Crystal record: MnRh3Pd3P4 (Amm2)

The starting structure is that of ScRh6P4 (P-6), with Sc replaced by Mn, and the Rh on one of its sites replaced by Pd.

VASP relaxed the atoms and the lattice in PBE, with PBE PAW potentials (P, Mn_pv, Rh_pv, Pd), a 520 eV cutoff, Gaussian smearing of 0.1 eV and 4×4×4 k-points along the computed cell's own vectors. The spins are collinear and spin–orbit coupling is left out, so no moment has an orbital part. An atom's moment is the part within a sphere round it, so the atoms' moments needn't add up to the cell's. In a test, such moments on V to Ni lay typically 0.2 to 0.4 μB from measured ordered moments. In a test, a search of spin orders like the one below ended with antiparallel spins for three in four known antiferromagnets, and with parallel ones for seven in eight ferromagnets.

Computing times, on virtual CPUs of a shared Intel Xeon server
Method | k-points | Work | Runs | Total CPU time
PBE (VASP) | 4×4×4 | 1 cell of 22 atoms, relaxed | 10 | 5.9 h
A total includes any relaxation, mostly from another method's geometry, and further runs for band edges, spin states, other properties or references, whose cells and meshes can differ.

The relaxed crystal lies within 0.1 Å of the higher symmetry P-6m2. In a test of crystals so near a higher symmetry, about one in twenty had stopped over 1 meV per atom short of its minimum. The PBE formation energy is against the pure elements, each relaxed by the same method, and has no fitted corrections. In a test on known compounds, such values lay typically 0.05 eV per atom from measured enthalpies, and over 0.18 in one case of ten. It doesn't show whether the crystal is stable against other compounds.

The crystal is orthorhombic (Amm2). Its 22-atom cell in fractional coordinates:
a, b, c = 6.969, 7.214, 8.009 Å; α, β, γ = 116.77°, 115.79°, 90°
P 0.8337 0.3337 0.6674
P 0.0762 0.8262 0.6524
P 0.8364 0.8275 0.1728
P 0.8364 0.3452 0.1728
P 0.3337 0.3337 0.6674
P 0.5762 0.8262 0.6524
P 0.3364 0.8275 0.1728
P 0.3364 0.3452 0.1728
Mn 0.0006 0.0006 0.0011
Mn 0.5006 0.0006 0.0011
Rh 0.9406 0.1906 0.3812
Rh 0.1551 0.1891 0.8102
Rh 0.1551 0.6211 0.8102
Rh 0.4406 0.1906 0.3812
Rh 0.6551 0.1891 0.8102
Rh 0.6551 0.6211 0.8102
Pd 0.5358 0.5358 0.0717
Pd 0.7317 0.5356 0.4634
Pd 0.7317 0.9278 0.4634
Pd 0.0358 0.5358 0.0717
Pd 0.2317 0.5356 0.4634
Pd 0.2317 0.9278 0.4634

Spin moments in μB, in the same order of atoms:
PBE: 0.00 0.00 0.00 0.00 0.00 0.00 0.00 0.00 3.76 −3.76 0.00 0.00 0.00 0.00 0.00 0.00 0.00 −0.01 −0.01 0.00 0.01 0.01

Net spin moment of the 22-atom cell: PBE gives 0.00 μB
Formation energy: PBE gives −0.528 eV/atom
Volume: PBE gives 14.27 Å³ per atom

In PBE the state given has antiparallel spins that cancel, and no gap or one of under 0.1 eV. Its spins started with sizes of 4 μB on Mn. The cell was doubled to hold this order. The crystal was first relaxed from a start with parallel spins, and two other patterns of signs were then tried at that geometry. The lower lay 32 meV per atom of Mn below the first state, so it was relaxed in its turn and is the one given. The first had parallel spins, with a net moment of 7.35 μB for this cell. An order that wasn't tried may lie lower. The relaxation kept the symmetry of the atoms and their starting spins. Any distortions of under 0.02 Å were then averaged out. The crystal started in the space group P-6 and ended in Amm2. That change may belong to this one state at 0 K, and need not be seen in a sample.